Relaxed structures: In2GaTeSe2

The amount of Si in In2GaTeSe2 was varied, by putting it in place of one Ga atom (next to 1 In and 3 Se) in cells of 36 and 24 atoms. In each cell the atoms and the lattice relaxed.

In2GaTeSe2 (P3m1), relaxed in rev-vdW-DF2 (VASP):
{"group": "P3m1", "cell": {"a": 4.074, "c": 25.119}, "sites": [["Ga", "1a", 0, 0, 0.1164], ["Ga", "1b", "1/3", "2/3", 0.6685], ["In", "1a", 0, 0, 0.0111], ["In", "1b", "1/3", "2/3", 0.7729], ["In", "1c", "2/3", "1/3", 0.3277], ["In", "1c", "2/3", "1/3", 0.4395], ["Se", "1b", "1/3", "2/3", 0.2769], ["Se", "1b", "1/3", "2/3", 0.4905], ["Se", "1c", "2/3", "1/3", 0.1585], ["Se", "1c", "2/3", "1/3", 0.9602], ["Te", "1a", 0, 0, 0.6167], ["Te", "1a", 0, 0, 0.8342]]}

Si substituting for Ga (next to 1 In and 3 Se) in In2GaTeSe2 (P3m1), 16.7% Si, spin-polarized, relaxed in r2SCAN+D3(BJ) (VASP):
{"group": "P31m", "cell": {"a": 7.029, "c": 25.244}, "sites": [["Ga", "2b", "1/3", "2/3", 0.1171], ["Ga", "3c", 0, 0.3327, 0.6692], ["In", "1a", 0, 0, 0.0133], ["In", "2b", "1/3", "2/3", 0.0127], ["In", "3c", 0, 0.333, 0.7721], ["In", "3c", 0, 0.667, 0.3278], ["In", "3c", 0, 0.667, 0.4383], ["Se", "3c", 0, 0.3336, 0.4877], ["Se", "3c", 0, 0.3343, 0.2784], ["Se", "3c", 0, 0.6698, 0.9638], ["Se", "3c", 0, 0.6923, 0.1548], ["Si", "1a", 0, 0, 0.117], ["Te", "1a", 0, 0, 0.6187], ["Te", "1a", 0, 0, 0.8321], ["Te", "2b", "1/3", "2/3", 0.619], ["Te", "2b", "1/3", "2/3", 0.832]]}

Si substituting for Ga (next to 1 In and 3 Se) in In2GaTeSe2 (P3m1), 16.7% Si, spin-polarized, relaxed in rev-vdW-DF2 (VASP):
{"group": "P31m", "cell": {"a": 7.096, "c": 25.062}, "sites": [["Ga", "2b", "1/3", "2/3", 0.1173], ["Ga", "3c", 0, 0.3338, 0.6681], ["In", "1a", 0, 0, 0.0124], ["In", "2b", "1/3", "2/3", 0.011], ["In", "3c", 0, 0.3338, 0.7727], ["In", "3c", 0, 0.667, 0.3278], ["In", "3c", 0, 0.6671, 0.4398], ["Se", "3c", 0, 0.3336, 0.4905], ["Se", "3c", 0, 0.3344, 0.2771], ["Se", "3c", 0, 0.6713, 0.9611], ["Se", "3c", 0, 0.6918, 0.1567], ["Si", "1a", 0, 0, 0.1181], ["Te", "1a", 0, 0, 0.6167], ["Te", "1a", 0, 0, 0.8334], ["Te", "2b", "1/3", "2/3", 0.6164], ["Te", "2b", "1/3", "2/3", 0.8339]]}

Si substituting for Ga (next to 1 In and 3 Se) in In2GaTeSe2 (P3m1), 25% Si, relaxed in r2SCAN+D3(BJ) (VASP):
24
Lattice="4.0602 0 0 -2.0301 3.5162 0 0 0 50.2281" pbc="T T T"
In 0 0 0.42
Si 0 0 3.026
Se 2.03 1.172 3.802
Se 0 2.344 6.898
In 2.03 1.172 8.148
In 2.03 1.172 10.937
Se 0 2.344 12.177
Te 0 0 15.474
Ga 0 2.344 16.744
In 0 2.344 19.344
Te 0 0 20.852
Se 2.03 1.172 24.16
In 0 0 25.401
Ga 0 0 28.023
Se 2.03 1.172 29.042
Se 0 2.344 32.135
In 2.03 1.172 33.373
In 2.03 1.172 36.162
Se 0 2.344 37.412
Te 0 0 40.716
Ga 0 2.344 41.981
In 0 2.344 44.58
Te 0 0 46.094
Se 2.03 1.172 49.417

Si substituting for Ga (next to 1 In and 3 Se) in In2GaTeSe2 (P3m1), 25% Si, relaxed in rev-vdW-DF2 (VASP):
24
Lattice="4.0964 0 0 -2.0482 3.5476 0 0 0 49.8666" pbc="T T T"
In 0 0 0.386
Si 0 0 3.016
Se 2.048 1.183 3.823
Se 0 2.365 6.809
In 2.048 1.183 8.085
In 2.048 1.183 10.894
Se 0 2.365 12.155
Te 0 0 15.308
Ga 0 2.365 16.601
In 0 2.365 19.225
Te 0 0 20.75
Se 2.048 1.183 23.921
In 0 0 25.187
Ga 0 0 27.833
Se 2.048 1.183 28.876
Se 0 2.365 31.855
In 2.048 1.183 33.116
In 2.048 1.183 35.927
Se 0 2.365 37.2
Te 0 0 40.373
Ga 0 2.365 41.66
In 0 2.365 44.283
Te 0 0 45.816
Se 2.048 1.183 48.998
